Crystal record: Mn2Ni2Ir2O9 (P-3c1)

The starting structure is that of Mn4Ta2O9 (P-3c1), with the Mn on one of its sites replaced by Ni, and Ta replaced by Ir.

VASP relaxed the atoms and the lattice in PBE+U, with PBE PAW potentials (O, Mn_pv, Ni_pv, Ir), a 520 eV cutoff, Gaussian smearing of 0.05 eV, U = 3.9 eV on Mn d, U = 6.2 eV on Ni d and 5×5×2 k-points along the computed cell's own vectors. r2SCAN was run once at that geometry, with no U, from the same starting spins. The spins are collinear and spin–orbit coupling is left out, so no moment has an orbital part. An atom's moment is the part within a sphere round it, so the atoms' moments needn't add up to the cell's. In a test, such moments on V to Ni lay typically 0.2 to 0.4 μB from measured ordered moments. In a test, a search of spin orders like the one below ended with antiparallel spins for three in four known antiferromagnets, and with parallel ones for seven in eight ferromagnets.

Computing times, on virtual CPUs of a shared Intel Xeon server
Method | k-points | Work | Runs | Total CPU time
PBE+U (VASP) | 5×5×2 | 1 cell of 30 atoms, relaxed | 14 | 15 h
r2SCAN (VASP) | 5×5×2 | 1 cell of 30 atoms, fixed geometry | 1 | 4.1 h
A total includes any relaxation, mostly from another method's geometry, and further runs for band edges, spin states, other properties or references, whose cells and meshes can differ.

In a metal, r2SCAN tends to overstate moments. The PBE+U formation energy is against the pure elements, each relaxed by the same method but with no U on Mn or Ni. It includes the fitted corrections of Wang et al. (2021) that the Materials Project uses: −0.687 eV for each O, −1.668 eV for each Mn and −2.541 eV for each Ni. In a test on known compounds, such values lay typically 0.05 eV per atom from measured enthalpies, and over 0.18 in one case of ten. It doesn't show whether the crystal is stable against other compounds.

The crystal is trigonal, P-3c1 (No. 165), with a = 5.168 Å, c = 14.085 Å. These and the sites are of the conventional cell, and the computed one has 30 atoms.

Element | Site | Position | Spin moment in PBE+U (μB) | Spin moment in r2SCAN (μB)
O | 6f | 0, 0.2980, 1/4 | −0.05 | −0.02
O | 12g | 0.3497, 0.3234, 0.0833 | −0.09 | −0.03
Mn | 4d | 2/3, 1/3, 0.1788 | 4.26 | 3.96
Ni | 4d | 1/3, 2/3, 0.0176 | 1.72 | 1.52
Ir | 4c | 0, 0, 0.1506 | −0.69 | −0.48

Property | Method and value
Net spin moment of the 30-atom cell | PBE+U gives 20.00 μB, r2SCAN gives 20.00 μB
Formation energy | PBE+U gives −1.381 eV/atom
Volume | PBE+U gives 10.86 Å³ per atom

In PBE+U the state given has antiparallel spins that don't cancel, and no gap or one of under 0.1 eV. Its spins started with sizes of 5 μB on Mn, 1 μB on Ni and 1 μB on Ir. The crystal was first relaxed from a start with parallel spins, and two other patterns of signs were then tried at that geometry. The first state is the one given. The nearest other had antiparallel spins that cancel, and lay 40 meV per atom of Ir, Mn or Ni above it. An order that wasn't tried may lie lower. The relaxation kept the symmetry of the atoms and their starting spins. Any distortions of under 0.02 Å were then averaged out.